Relaxed structures: MnZrO3

Biaxial strain was applied to MnZrO3 in the (0001) plane. Positive strain is tensile. The atoms and the rest of the lattice relaxed, so that the only stress is the imposed one.

MnZrO3 (R3c), -1% biaxial strain in the (0001) plane, spin-polarized, relaxed in PBE (VASP):
{"group": "R3c", "cell": {"a": 5.351, "c": 14.748}, "sites": [["Mn", "6a", 0, 0, 0.0108], ["O", "18b", 0.0169, 0.3123, 0.397], ["Zr", "6a", 0, 0, 0.2975]]}

MnZrO3 (R3c), -2% biaxial strain in the (0001) plane, spin-polarized, relaxed in PBE (VASP):
{"group": "R3c", "cell": {"a": 5.297, "c": 14.9}, "sites": [["Mn", "6a", 0, 0, 0.0093], ["O", "18b", 0.0153, 0.3121, 0.3973], ["Zr", "6a", 0, 0, 0.2981]]}

MnZrO3 (R3c), -3% biaxial strain in the (0001) plane, spin-polarized, relaxed in PBE (VASP):
{"group": "R3c", "cell": {"a": 5.243, "c": 15.056}, "sites": [["Mn", "6a", 0, 0, 0.0079], ["O", "18b", 0.0136, 0.312, 0.3976], ["Zr", "6a", 0, 0, 0.2986]]}

MnZrO3 (R3c), -3% biaxial strain in the (0001) plane, other dimensions held, spin-polarized, relaxed in PBE (VASP):
{"group": "R3c", "cell": {"a": 5.243, "c": 14.598}, "sites": [["Mn", "6a", 0, 0, 0.0087], ["O", "18b", 0.0107, 0.3092, 0.3978], ["Zr", "6a", 0, 0, 0.2973]]}
